Relaxed structures: SiGeN2O

The amount of F in SiGeN2O was varied, by putting it in place of one O atom in cells of 30 and 20 atoms. In each cell the atoms and the lattice relaxed.

SiGeN2O (P21), relaxed in PBEsol (VASP):
{"group": "P2_1", "cell": {"a": 5.372, "b": 4.987, "c": 5.391, "beta": 116.7}, "sites": [["Ge", "2a", 0.0239, 0.7739, 0.6768], ["N", "2a", 0.0925, 0.1307, 0.6696], ["N", "2a", 0.3493, 0.6115, 0.9201], ["O", "2a", 0.2369, 0.2042, 0.219], ["Si", "2a", 0.3327, 0.2724, 0.9778]]}

F substituting for O in SiGeN2O (P21), 16.7% F, spin-polarized, relaxed in PBEsol (VASP):
30
Lattice="-4.7363 2.8558 -5.019 4.6527 2.8176 -4.9634 -0.0065 -5.6458 -4.9755" pbc="T T T"
O 0.045 -1.172 -11.387
Si 1.611 -0.865 -11.071
Ge -1.658 -0.827 -11.091
N 2.02 -0.787 -9.397
N -2.019 -0.698 -9.311
O -0.096 1.187 -8.867
Ge -3.161 -1.939 -8.605
Si 3.053 -1.938 -8.587
Ge 1.593 0.796 -8.565
Si -1.676 0.85 -8.601
N -2.666 -2.166 -6.854
N 2.607 -2.115 -6.921
N -2.086 0.748 -6.916
N -2.589 3.464 -6.858
N 2.524 3.561 -6.938
N 2.015 0.642 -6.801
O 0.083 -1.214 -6.34
Si -3.112 1.967 -6.192
Ge 3.084 1.983 -6.15
Si 1.679 -0.905 -6.079
Ge -1.634 -0.844 -6.12
N -3.024 2.052 -4.454
N 2.159 -0.808 -4.431
N -2.078 -0.665 -4.356
N 2.917 2.149 -4.348
F -0.567 1.541 -4.094
O -0.068 -4.202 -3.819
Si -2.007 0.9 -3.673
Ge 1.741 0.848 -3.638
O 0.093 -1.172 -1.688

F substituting for O in SiGeN2O (P21), 25% F, spin-polarized, relaxed in PBEsol (VASP):
20
Lattice="0.0222 -5.6599 0.0176 -4.8344 2.8637 -5.0456 4.7147 -2.8327 -4.9158" pbc="T T T"
O -0.135 -4.238 -8.705
N 2.534 -2.097 -6.903
N -2.196 0.704 -6.936
N 2.066 -5.01 -6.779
N -2.558 -2.231 -6.849
O 0.067 -1.114 -6.289
Si -3.156 -3.707 -6.186
Ge 3.133 -3.665 -6.118
Ge -1.668 -0.849 -6.1
Si 1.686 -6.524 -6.013
N 2.185 -6.465 -4.378
N -3.042 -3.629 -4.445
N 2.986 -3.525 -4.306
N -2.145 -0.698 -4.35
F -0.574 -4.219 -4.128
Si -2.052 0.871 -3.683
Ge 1.801 -4.802 -3.575
Ge -3.205 -1.994 -3.6
Si 3.128 -1.966 -3.555
O 0.108 -1.114 -1.668
